Relaxed structures: W2SSe3

In W2SSe3, every W atom was replaced by Nb, Mo or Sn. Each began in the structure of W2SSe3, and the atoms and the lattice relaxed within its symmetry.

W2SSe3 (P3m1), relaxed in LDA (GPAW):
{"group": "P3m1", "cell": {"a": 3.216, "c": 12.632}, "sites": [["S", "1b", "1/3", "2/3", 0.3805], ["Se", "1a", 0, 0, 0.1431], ["Se", "1a", 0, 0, 0.8774], ["Se", "1b", "1/3", "2/3", 0.6341], ["W", "1a", 0, 0, 0.5004], ["W", "1b", "1/3", "2/3", 0.0102]]}

Nb2SSe3 (P3m1), relaxed in r2SCAN+D3(BJ) (VASP):
{"group": "P3m1", "cell": {"a": 3.425, "c": 12.711}, "sites": [["Nb", "1a", 0, 0, 0.4985], ["Nb", "1b", "1/3", "2/3", 0.011], ["S", "1b", "1/3", "2/3", 0.3818], ["Se", "1a", 0, 0, 0.1426], ["Se", "1a", 0, 0, 0.8794], ["Se", "1b", "1/3", "2/3", 0.6324]]}

Nb2SSe3 (P3m1), relaxed in rev-vdW-DF2 (VASP):
{"group": "P3m1", "cell": {"a": 3.418, "c": 12.699}, "sites": [["Nb", "1a", 0, 0, 0.4984], ["Nb", "1b", "1/3", "2/3", 0.0108], ["S", "1b", "1/3", "2/3", 0.3805], ["Se", "1a", 0, 0, 0.1444], ["Se", "1a", 0, 0, 0.8773], ["Se", "1b", "1/3", "2/3", 0.6343]]}

Nb2SSe3 (P3m1), relaxed in LDA (GPAW):
{"group": "P3m1", "cell": {"a": 3.363, "c": 12.321}, "sites": [["Nb", "1a", 0, 0, 0.4988], ["Nb", "1b", "1/3", "2/3", 0.0106], ["S", "1b", "1/3", "2/3", 0.3787], ["Se", "1a", 0, 0, 0.1462], ["Se", "1a", 0, 0, 0.8749], ["Se", "1b", "1/3", "2/3", 0.6366]]}

Nb2SSe3 (P3m1), relaxed in r2SCAN+rVV10 (VASP):
{"group": "P3m1", "cell": {"a": 3.444, "c": 12.833}, "sites": [["Nb", "1a", 0, 0, 0.4985], ["Nb", "1b", "1/3", "2/3", 0.0111], ["S", "1b", "1/3", "2/3", 0.3821], ["Se", "1a", 0, 0, 0.1422], ["Se", "1a", 0, 0, 0.8801], ["Se", "1b", "1/3", "2/3", 0.6318]]}

Mo2SSe3 (P3m1), relaxed in r2SCAN+D3(BJ) (VASP):
{"group": "P3m1", "cell": {"a": 3.268, "c": 12.827}, "sites": [["Mo", "1a", 0, 0, 0.5004], ["Mo", "1b", "1/3", "2/3", 0.0103], ["S", "1b", "1/3", "2/3", 0.3827], ["Se", "1a", 0, 0, 0.1406], ["Se", "1a", 0, 0, 0.8803], ["Se", "1b", "1/3", "2/3", 0.6315]]}

Mo2SSe3 (P3m1), relaxed in LDA (GPAW):
{"group": "P3m1", "cell": {"a": 3.213, "c": 12.547}, "sites": [["Mo", "1a", 0, 0, 0.5002], ["Mo", "1b", "1/3", "2/3", 0.0103], ["S", "1b", "1/3", "2/3", 0.3802], ["Se", "1a", 0, 0, 0.1433], ["Se", "1a", 0, 0, 0.8774], ["Se", "1b", "1/3", "2/3", 0.6342]]}

Mo2SSe3 (P3m1), relaxed in r2SCAN+rVV10 (VASP):
{"group": "P3m1", "cell": {"a": 3.274, "c": 12.93}, "sites": [["Mo", "1a", 0, 0, 0.5004], ["Mo", "1b", "1/3", "2/3", 0.0104], ["S", "1b", "1/3", "2/3", 0.3836], ["Se", "1a", 0, 0, 0.1397], ["Se", "1a", 0, 0, 0.8813], ["Se", "1b", "1/3", "2/3", 0.6305]]}

Sn2SSe3 (P3m1), relaxed in r2SCAN+D3(BJ) (VASP):
{"group": "P3m1", "cell": {"a": 3.733, "c": 12.124}, "sites": [["S", "1b", "1/3", "2/3", 0.3741], ["Se", "1a", 0, 0, 0.148], ["Se", "1a", 0, 0, 0.866], ["Se", "1b", "1/3", "2/3", 0.6462], ["Sn", "1a", 0, 0, 0.5037], ["Sn", "1b", "1/3", "2/3", 0.0078]]}

Sn2SSe3 (P3m1), relaxed in rev-vdW-DF2 (VASP):
{"group": "P3m1", "cell": {"a": 3.816, "c": 11.575}, "sites": [["S", "1b", "1/3", "2/3", 0.3691], ["Se", "1a", 0, 0, 0.1534], ["Se", "1a", 0, 0, 0.8504], ["Se", "1b", "1/3", "2/3", 0.6616], ["Sn", "1a", 0, 0, 0.5047], ["Sn", "1b", "1/3", "2/3", 0.0065]]}

Sn2SSe3 (P3m1), relaxed in LDA (GPAW):
{"group": "P3m1", "cell": {"a": 3.739, "c": 11.261}, "sites": [["S", "1b", "1/3", "2/3", 0.3653], ["Se", "1a", 0, 0, 0.1571], ["Se", "1a", 0, 0, 0.8509], ["Se", "1b", "1/3", "2/3", 0.6611], ["Sn", "1a", 0, 0, 0.5036], ["Sn", "1b", "1/3", "2/3", 0.0078]]}

Sn2SSe3 (P3m1), relaxed in r2SCAN+rVV10 (VASP):
{"group": "P3m1", "cell": {"a": 3.732, "c": 12.162}, "sites": [["S", "1b", "1/3", "2/3", 0.3739], ["Se", "1a", 0, 0, 0.1481], ["Se", "1a", 0, 0, 0.8668], ["Se", "1b", "1/3", "2/3", 0.6454], ["Sn", "1a", 0, 0, 0.5033], ["Sn", "1b", "1/3", "2/3", 0.0082]]}

Sn2SSe3 (P3m1), held on the lattice of W2SSe3, relaxed in r2SCAN+D3(BJ) (VASP):
{"group": "P3m1", "cell": {"a": 3.265, "c": 12.901}, "sites": [["S", "1b", "1/3", "2/3", 0.3706], ["Se", "1a", 0, 0, 0.1623], ["Se", "1a", 0, 0, 0.8563], ["Se", "1b", "1/3", "2/3", 0.6483], ["Sn", "1a", 0, 0, 0.4981], ["Sn", "1b", "1/3", "2/3", 0.0101]]}

Sn2SSe3 (P3m1), held on the lattice of W2SSe3, relaxed in rev-vdW-DF2 (VASP):
{"group": "P3m1", "cell": {"a": 3.268, "c": 12.939}, "sites": [["S", "1b", "1/3", "2/3", 0.365], ["Se", "1a", 0, 0, 0.1714], ["Se", "1a", 0, 0, 0.8364], ["Se", "1b", "1/3", "2/3", 0.6669], ["Sn", "1a", 0, 0, 0.4962], ["Sn", "1b", "1/3", "2/3", 0.0099]]}

Sn2SSe3 (P3m1), held on the lattice of W2SSe3, relaxed in LDA (GPAW):
{"group": "P3m1", "cell": {"a": 3.216, "c": 12.642}, "sites": [["S", "1b", "1/3", "2/3", 0.3599], ["Se", "1a", 0, 0, 0.1751], ["Se", "1a", 0, 0, 0.8328], ["Se", "1b", "1/3", "2/3", 0.6714], ["Sn", "1a", 0, 0, 0.4947], ["Sn", "1b", "1/3", "2/3", 0.0119]]}

Sn2SSe3 (P3m1), held on the lattice of W2SSe3, relaxed in r2SCAN+rVV10 (VASP):
{"group": "P3m1", "cell": {"a": 3.264, "c": 12.98}, "sites": [["S", "1b", "1/3", "2/3", 0.3705], ["Se", "1a", 0, 0, 0.1631], ["Se", "1a", 0, 0, 0.8564], ["Se", "1b", "1/3", "2/3", 0.6475], ["Sn", "1a", 0, 0, 0.4975], ["Sn", "1b", "1/3", "2/3", 0.0107]]}
